AgCrSe2 (R-3m)

AgCrSe2 was derived from NaCrSe2 (R-3m) by replacing Na by Ag.

PBE: plane-wave DFT (GPAW), gave the structure
PET-OMat-S: machine-learned potential, relaxed for itself
LDA: plane-wave DFT (VASP), at the PBE geometry

Computing times, on virtual CPUs of a shared server
Method | k-points | One run
PBE (GPAW) | 12×12×12 | 3.9 min on 8 CPUs
LDA (VASP) | 12×12×12 | not given
r2SCAN (VASP) | 12×12×12 | not given
PET-OMat-S | n/a | under 1 s on 1 CPU
One run is the wall time to compute the 4-atom cell from scratch, at fixed geometry with those k-points, plus any analysis of its bands, orbitals and charges, which differs between methods.

A machine-learned potential finds that this structure, once disturbed, distorts and gains at least 63 meV per atom. The density of states is a broadened average over interpolated bands, and can be 20% or more from the value at the Fermi level itself. The orbitals' densities at the program's own Fermi level add up to more than the PBE density of states. Two such values in three are over 10% too low, and some by half. The Fermi velocity is from interpolated bands, which at times puts it 10 to 20% too low. The spins were started parallel, and another order may lie lower.

Property | Method and value
Formation energy (eV/atom) | PBE gives −0.305, PET-OMat-S gives −0.297
Spin moment per atom (μB) | PBE gives 0.75, LDA gives 0.75
Volume per atom (Å³) | PBE gives 20.09, PET-OMat-S gives 20.18
Density of states at E_F (states/eV per atom) | PBE gives 0.10, LDA gives 0.17
Mean Fermi velocity (10⁵ m/s) | LDA gives 2.8

It has no band gap in PBE, and the states at the Fermi level are mainly Cr d and Se p.

A sample of this composition has been made, with a cell that fits R3m (Baenitz et al., 2021).

At 0 K, PET-OMat-S finds almost no stiffness against one strain.

data_AgCrSe2
_symmetry_space_group_name_H-M 'R-3m'
_symmetry_Int_Tables_number 166
_cell_length_a 3.717
_cell_length_b 3.717
_cell_length_c 20.153
_cell_angle_alpha 90
_cell_angle_beta 90
_cell_angle_gamma 120
loop_
_atom_site_label
_atom_site_fract_x
_atom_site_fract_y
_atom_site_fract_z
Ag1 0 0 0.5
Cr1 0 0 0
Se1 0 0 0.2636